Relaxed structures: Sn3C2Ge

The amount of N in Sn3C2Ge was varied, by putting it in place of one C atom (site 2 of 2) in cells of 24 and 12 atoms. In each cell the atoms and the lattice relaxed.

N substituting for C (site 2 of 2) in Sn3C2Ge (P3m1), 12.5% N, relaxed in PBEsol:
{"group": "P3m1", "cell": {"a": 7.542, "c": 9.592}, "sites": [["C", "1b", "1/3", "2/3", 0.0213], ["C", "3d", 0.3331, 0.1665, 0.0184], ["C", "3d", 0.5001, 0.0003, 0.3156], ["Ge", "1c", "2/3", "1/3", 0.6596], ["Ge", "3d", 0.1681, 0.3361, 0.6567], ["N", "1a", 0, 0, 0.3117], ["Sn", "1a", 0, 0, 0.0851], ["Sn", "1b", "1/3", "2/3", 0.7926], ["Sn", "1c", "2/3", "1/3", 0.3847], ["Sn", "3d", 0.168, 0.3361, 0.3818], ["Sn", "3d", 0.3311, 0.1656, 0.7893], ["Sn", "3d", 0.5002, 0.0004, 0.0866]]}

N substituting for C (site 2 of 2) in Sn3C2Ge (P3m1), 25% N, relaxed in PBEsol:
12
Lattice="3.7944 0 0 -1.8972 3.2861 0 0 0 19.0346" pbc="T T T"
C 0 0 0.22
Sn 0 2.191 0.846
N 0 2.191 3.004
Sn 1.897 1.095 3.549
Ge 1.897 1.095 6.212
Sn 0 0 7.49
C 0 0 9.691
Sn 0 2.191 10.331
C 0 2.191 12.534
Sn 1.897 1.095 13.178
Ge 1.897 1.095 15.815
Sn 0 0 17.061
